Relaxed structures: Mg2Zn3O5

In Mg2Zn3O5, a fraction x of the O atoms was replaced by S. Every composition used one cell of 10 atoms with 5 of these sites, and the atoms and the lattice relaxed.

Mg2Zn3O5 (C2), relaxed in PBEsol (our DFT code):
{"group": "C2", "cell": {"a": 10.147, "b": 4.556, "c": 7.181, "beta": 134.63}, "sites": [["Mg", "4c", 0.0988, 0.802, 0.2995], ["O", "2a", 0, 0.0491, 0], ["O", "4c", 0.0998, 0.5493, 0.7994], ["O", "4c", 0.2015, 0.0505, 0.6003], ["Zn", "2b", 0, 0.2964, 0.5], ["Zn", "4c", 0.1999, 0.3004, 0.1002]]}

Mg2Zn3O5 (C2), relaxed in r2SCAN (our DFT code):
{"group": "C2", "cell": {"a": 10.152, "b": 4.554, "c": 7.184, "beta": 134.72}, "sites": [["Mg", "4c", 0.0992, 0.8018, 0.2997], ["O", "2a", 0, 0.0474, 0], ["O", "4c", 0.0991, 0.5505, 0.7992], ["O", "4c", 0.2015, 0.0504, 0.5995], ["Zn", "2b", 0, 0.2966, 0.5], ["Zn", "4c", 0.1999, 0.3003, 0.1001]]}

Mg2Zn3O5 (C2), relaxed in AM05 (VASP):
{"group": "C2", "cell": {"a": 10.175, "b": 4.568, "c": 7.201, "beta": 134.64}, "sites": [["Mg", "4c", 0.0989, 0.802, 0.2996], ["O", "2a", 0, 0.048, 0], ["O", "4c", 0.0995, 0.5499, 0.7993], ["O", "4c", 0.2016, 0.0505, 0.5999], ["Zn", "2b", 0, 0.2964, 0.5], ["Zn", "4c", 0.1999, 0.3004, 0.1003]]}

Mg2Zn3O5 (C2), relaxed in r2SCAN+D3(BJ)-ATM (our DFT code):
{"group": "C2", "cell": {"a": 10.126, "b": 4.543, "c": 7.165, "beta": 134.7}, "sites": [["Mg", "4c", 0.0992, 0.8018, 0.2997], ["O", "2a", 0, 0.0472, 0], ["O", "4c", 0.0991, 0.5506, 0.7991], ["O", "4c", 0.2015, 0.0504, 0.5995], ["Zn", "2b", 0, 0.2965, 0.5], ["Zn", "4c", 0.1998, 0.3003, 0.1001]]}

Mg2Zn3O5 (C2), relaxed in SCAN+rVV10 (VASP):
{"group": "C2", "cell": {"a": 10.119, "b": 4.535, "c": 7.163, "beta": 134.69}, "sites": [["Mg", "4c", 0.0992, 0.8017, 0.2994], ["O", "2a", 0, 0.0463, 0], ["O", "4c", 0.0988, 0.5506, 0.7994], ["O", "4c", 0.2013, 0.0505, 0.5984], ["Zn", "2b", 0, 0.2972, 0.5], ["Zn", "4c", 0.2006, 0.3005, 0.1018]]}

Mg2Zn3O5 (C2), relaxed in r2SCANh (our DFT code):
{"group": "C2", "cell": {"a": 10.134, "b": 4.545, "c": 7.17, "beta": 134.74}, "sites": [["Mg", "4c", 0.0993, 0.8017, 0.2997], ["O", "2a", 0, 0.0473, 0], ["O", "4c", 0.0991, 0.5506, 0.7991], ["O", "4c", 0.2014, 0.0503, 0.5995], ["Zn", "2b", 0, 0.2968, 0.5], ["Zn", "4c", 0.1999, 0.3003, 0.1001]]}

Mg2Zn3S2O3 (P1), relaxed in PBEsol (our DFT code):
10
Lattice="5.4597 -2.478 0.0042 5.4541 2.4656 0.0512 -5.4293 0.0587 5.4181" pbc="T T T"
Zn 3.992 0.83 0.541
S 7.767 -0.2 1.104
Mg 5.734 -1.506 1.454
O 4.399 -0.25 2.187
Zn 2.943 -1.465 2.867
S 1.11 -0.204 3.367
Mg 4.66 0.811 3.867
O -2.058 -0.187 4.391
Zn 1.664 1.403 4.925
O -0.047 2.259 5.412

Mg2Zn3S2O3 (P1), relaxed in r2SCAN (our DFT code):
10
Lattice="5.4746 -2.4751 0.0015 5.4724 2.47 0.0365 -5.4546 0.0417 5.4424" pbc="T T T"
Zn 4.01 0.831 0.534
S 7.781 -0.204 1.094
Mg 5.747 -1.502 1.458
O 4.408 -0.255 2.192
Zn 2.951 -1.472 2.878
S 1.099 -0.214 3.363
Mg 4.677 0.808 3.87
O -2.071 -0.207 4.405
Zn 1.662 1.396 4.933
O -0.057 2.255 5.424

Mg2Zn3S2O3 (P1), relaxed in r2SCAN+D3(BJ)-ATM (our DFT code):
10
Lattice="5.4561 -2.469 -0.0006 5.4526 2.4614 0.0358 -5.4368 0.0445 5.4278" pbc="T T T"
Zn 3.997 0.828 0.533
S 7.754 -0.205 1.089
Mg 5.727 -1.499 1.451
O 4.393 -0.254 2.184
Zn 2.94 -1.468 2.868
S 1.093 -0.213 3.354
Mg 4.658 0.806 3.858
O -2.063 -0.204 4.394
Zn 1.655 1.394 4.918
O -0.059 2.251 5.408

Mg2Zn3S2O3 (P1), relaxed in r2SCANh (our DFT code):
10
Lattice="5.4686 -2.4723 0.0031 5.4669 2.4682 0.0367 -5.4479 0.0397 5.429" pbc="T T T"
Zn 4.01 0.83 0.533
S 7.771 -0.206 1.092
Mg 5.74 -1.5 1.456
O 4.403 -0.256 2.188
Zn 2.951 -1.472 2.873
S 1.096 -0.216 3.355
Mg 4.672 0.808 3.863
O -2.068 -0.208 4.396
Zn 1.662 1.398 4.921
O -0.056 2.253 5.411

Mg2Zn3S3O2 (P1), relaxed in PBEsol (our DFT code):
10
Lattice="5.6524 -2.5328 0.0141 5.6631 2.5566 0.0571 -5.622 0.0362 5.638" pbc="T T T"
O 5.615 2.258 0.073
Zn 4.161 1.021 0.741
S 7.98 -0.182 1.231
Mg 5.92 -1.521 1.494
O 4.596 -0.231 2.249
Zn 2.984 -1.279 2.806
S 1.091 -0.177 3.44
Mg 5.123 0.606 3.984
S -2.141 -0.172 4.556
Zn 1.61 1.243 5.199

Mg2Zn3S3O2 (P1), relaxed in r2SCAN (our DFT code):
10
Lattice="5.6787 -2.5423 0.0095 5.6879 2.5626 0.042 -5.6573 0.0262 5.6585" pbc="T T T"
O 5.637 2.273 0.058
Zn 4.187 1.023 0.739
S 8.009 -0.194 1.21
Mg 5.947 -1.527 1.497
O 4.618 -0.242 2.253
Zn 2.999 -1.292 2.806
S 1.087 -0.193 3.433
Mg 5.139 0.609 3.986
S -2.161 -0.188 4.571
Zn 1.598 1.238 5.201

Mg2Zn3S3O2 (P1), relaxed in AM05 (VASP):
10
Lattice="5.6671 -2.5402 0.0131 5.6784 2.5652 0.0528 -5.6397 0.0318 5.6517" pbc="T T T"
O 5.631 2.271 0.067
Zn 4.167 1.026 0.738
S 7.999 -0.183 1.228
Mg 5.934 -1.526 1.498
O 4.609 -0.234 2.255
Zn 2.989 -1.29 2.814
S 1.094 -0.18 3.444
Mg 5.137 0.611 3.989
S -2.15 -0.177 4.567
Zn 1.614 1.239 5.205

Mg2Zn3S3O2 (P1), relaxed in r2SCAN+D3(BJ)-ATM (our DFT code):
10
Lattice="5.659 -2.5325 0.0085 5.6682 2.5528 0.0423 -5.638 0.0277 5.6421" pbc="T T T"
O 5.618 2.264 0.059
Zn 4.172 1.02 0.738
S 7.98 -0.194 1.208
Mg 5.926 -1.52 1.49
O 4.602 -0.239 2.246
Zn 2.987 -1.285 2.798
S 1.081 -0.191 3.423
Mg 5.121 0.605 3.973
S -2.151 -0.187 4.557
Zn 1.594 1.235 5.186

Mg2Zn3S3O2 (P1), relaxed in SCAN+rVV10 (VASP):
10
Lattice="5.6464 -2.5308 0.006 5.6554 2.5508 0.0383 -5.6286 0.0261 5.6413" pbc="T T T"
O 5.606 2.267 0.052
Zn 4.159 1.021 0.734
S 7.96 -0.192 1.204
Mg 5.91 -1.518 1.482
O 4.593 -0.24 2.243
Zn 2.977 -1.29 2.806
S 1.076 -0.189 3.417
Mg 5.112 0.602 3.965
S -2.146 -0.191 4.557
Zn 1.588 1.228 5.178

Mg2Zn3S3O2 (P1), relaxed in r2SCANh (our DFT code):
10
Lattice="5.6767 -2.5402 0.012 5.6861 2.5609 0.0434 -5.6534 0.0249 5.6453" pbc="T T T"
O 5.635 2.271 0.06
Zn 4.19 1.023 0.741
S 8.004 -0.196 1.211
Mg 5.944 -1.525 1.495
O 4.617 -0.242 2.251
Zn 3.001 -1.29 2.801
S 1.086 -0.194 3.425
Mg 5.14 0.606 3.98
S -2.157 -0.191 4.561
Zn 1.598 1.239 5.192

Mg2Zn3S4O (C2), relaxed in PBEsol (our DFT code):
{"group": "C2", "cell": {"a": 11.698, "b": 5.256, "c": 8.268, "beta": 133.92}, "sites": [["Mg", "4c", 0.1771, 0.1514, 0.2597], ["O", "2a", 0, 0.9413, 0], ["S", "4c", 0.0954, 0.4561, 0.3847], ["S", "4c", 0.202, 0.9643, 0.807], ["Zn", "2b", 0, 0.2084, 0.5], ["Zn", "4c", 0.092, 0.7284, 0.909]]}

Mg2Zn3S4O (C2), relaxed in r2SCAN (our DFT code):
{"group": "C2", "cell": {"a": 11.763, "b": 5.279, "c": 8.313, "beta": 134.12}, "sites": [["Mg", "4c", 0.1767, 0.1531, 0.2598], ["O", "2a", 0, 0.9436, 0], ["S", "4c", 0.0964, 0.4551, 0.3864], ["S", "4c", 0.2027, 0.9624, 0.8077], ["Zn", "2b", 0, 0.2071, 0.5], ["Zn", "4c", 0.0912, 0.729, 0.9087]]}

Mg2Zn3S4O (C2), relaxed in r2SCAN+D3(BJ)-ATM (our DFT code):
{"group": "C2", "cell": {"a": 11.719, "b": 5.258, "c": 8.282, "beta": 134.09}, "sites": [["Mg", "4c", 0.1768, 0.1529, 0.2598], ["O", "2a", 0, 0.9436, 0], ["S", "4c", 0.0964, 0.4553, 0.3863], ["S", "4c", 0.2027, 0.9624, 0.8076], ["Zn", "2b", 0, 0.2072, 0.5], ["Zn", "4c", 0.0912, 0.729, 0.9087]]}

Mg2Zn3S4O (C2), relaxed in r2SCANh (our DFT code):
{"group": "C2", "cell": {"a": 11.754, "b": 5.277, "c": 8.308, "beta": 134.14}, "sites": [["Mg", "4c", 0.1765, 0.1532, 0.2595], ["O", "2a", 0, 0.9438, 0], ["S", "4c", 0.0967, 0.455, 0.3867], ["S", "4c", 0.2029, 0.9621, 0.8079], ["Zn", "2b", 0, 0.2069, 0.5], ["Zn", "4c", 0.0909, 0.7293, 0.9086]]}

Mg2Zn3S5 (C2), relaxed in HSE06 (our DFT code):
{"group": "C2", "cell": {"a": 12.323, "b": 5.525, "c": 8.715, "beta": 134.85}, "sites": [["Mg", "4c", 0.2008, 0.801, 0.1032], ["S", "2a", 0, 0.0669, 0], ["S", "4c", 0.0921, 0.5502, 0.7912], ["S", "4c", 0.1964, 0.0415, 0.5915], ["Zn", "2b", 0, 0.7978, 0.5], ["Zn", "4c", 0.1027, 0.3, 0.3041]]}

Mg2Zn3S5 (C2), relaxed in PBEsol (our DFT code):
{"group": "C2", "cell": {"a": 12.203, "b": 5.482, "c": 8.631, "beta": 134.73}, "sites": [["Mg", "4c", 0.201, 0.8009, 0.1042], ["S", "2a", 0, 0.072, 0], ["S", "4c", 0.0898, 0.5503, 0.7885], ["S", "4c", 0.1953, 0.039, 0.5888], ["Zn", "2b", 0, 0.7977, 0.5], ["Zn", "4c", 0.1033, 0.2999, 0.3052]]}

Mg2Zn3S5 (C2), relaxed in r2SCAN (our DFT code):
{"group": "C2", "cell": {"a": 12.268, "b": 5.504, "c": 8.676, "beta": 134.81}, "sites": [["Mg", "4c", 0.2009, 0.801, 0.1036], ["S", "2a", 0, 0.0693, 0], ["S", "4c", 0.091, 0.5502, 0.7899], ["S", "4c", 0.1959, 0.0404, 0.5903], ["Zn", "2b", 0, 0.7977, 0.5], ["Zn", "4c", 0.1031, 0.2999, 0.3047]]}

Mg2Zn3S5 (C2), relaxed in r2SCAN+D3(BJ)-ATM (our DFT code):
{"group": "C2", "cell": {"a": 12.219, "b": 5.483, "c": 8.642, "beta": 134.8}, "sites": [["Mg", "4c", 0.2008, 0.801, 0.1036], ["S", "2a", 0, 0.0692, 0], ["S", "4c", 0.0911, 0.5502, 0.7899], ["S", "4c", 0.1959, 0.0404, 0.5903], ["Zn", "2b", 0, 0.7978, 0.5], ["Zn", "4c", 0.1031, 0.2999, 0.3048]]}

Mg2Zn3S5 (C2), relaxed in r2SCANh (our DFT code):
{"group": "C2", "cell": {"a": 12.265, "b": 5.502, "c": 8.674, "beta": 134.81}, "sites": [["Mg", "4c", 0.2008, 0.801, 0.1035], ["S", "2a", 0, 0.0687, 0], ["S", "4c", 0.0913, 0.5502, 0.7902], ["S", "4c", 0.196, 0.0407, 0.5906], ["Zn", "2b", 0, 0.7977, 0.5], ["Zn", "4c", 0.103, 0.2999, 0.3046]]}
